Relaxed structures: PbCdS2

In PbCdS2, every Cd atom was replaced by Be, Mg or Zn. Each began in the structure of PbCdS2, and the atoms and the lattice relaxed within its symmetry.

PbCdS2 (R-3m), relaxed in PBEsol (GPAW):
{"group": "R-3m", "cell": {"a": 3.992, "c": 19.514}, "sites": [["Cd", "3b", 0, 0, 0.5], ["Pb", "3a", 0, 0, 0], ["S", "6c", 0, 0, 0.2409]]}

PbCdS2 (R-3m), relaxed in AM05 (VASP):
{"group": "R-3m", "cell": {"a": 4.01, "c": 19.592}, "sites": [["Cd", "3b", 0, 0, 0.5], ["Pb", "3a", 0, 0, 0], ["S", "6c", 0, 0, 0.2412]]}

PbBeS2 (R-3m), unstable to distortion according to a learned potential, relaxed in PBEsol (GPAW):
{"group": "R-3m", "cell": {"a": 3.59, "c": 19.414}, "sites": [["Be", "3b", 0, 0, 0.5], ["Pb", "3a", 0, 0, 0], ["S", "6c", 0, 0, 0.2275]]}

PbBeS2 (R-3m), unstable to distortion according to a learned potential, relaxed in AM05 (VASP):
{"group": "R-3m", "cell": {"a": 3.593, "c": 19.436}, "sites": [["Be", "3b", 0, 0, 0.5], ["Pb", "3a", 0, 0, 0], ["S", "6c", 0, 0, 0.2273]]}

PbMgS2 (R-3m), relaxed in AM05 (VASP):
{"group": "R-3m", "cell": {"a": 3.907, "c": 19.645}, "sites": [["Mg", "3b", 0, 0, 0.5], ["Pb", "3a", 0, 0, 0], ["S", "6c", 0, 0, 0.2376]]}

PbZnS2 (R-3m), unstable to distortion according to a learned potential, relaxed in PBEsol (GPAW):
{"group": "R-3m", "cell": {"a": 3.818, "c": 19.278}, "sites": [["Pb", "3a", 0, 0, 0], ["S", "6c", 0, 0, 0.2346], ["Zn", "3b", 0, 0, 0.5]]}

PbZnS2 (R-3m), unstable to distortion according to a learned potential, relaxed in AM05 (VASP):
{"group": "R-3m", "cell": {"a": 3.83, "c": 19.32}, "sites": [["Pb", "3b", 0, 0, 0.5], ["S", "6c", 0, 0, 0.2654], ["Zn", "3a", 0, 0, 0]]}

PbZnS2 (R-3m), held on the lattice of PbCdS2, relaxed in PBEsol (GPAW):
{"group": "R-3m", "cell": {"a": 3.992, "c": 19.513}, "sites": [["Pb", "3b", 0, 0, 0.5], ["S", "6c", 0, 0, 0.2648], ["Zn", "3a", 0, 0, 0]]}

PbZnS2 (R-3m), held on the lattice of PbCdS2, relaxed in AM05 (VASP):
{"group": "R-3m", "cell": {"a": 4.01, "c": 19.591}, "sites": [["Pb", "3b", 0, 0, 0.5], ["S", "6c", 0, 0, 0.2647], ["Zn", "3a", 0, 0, 0]]}
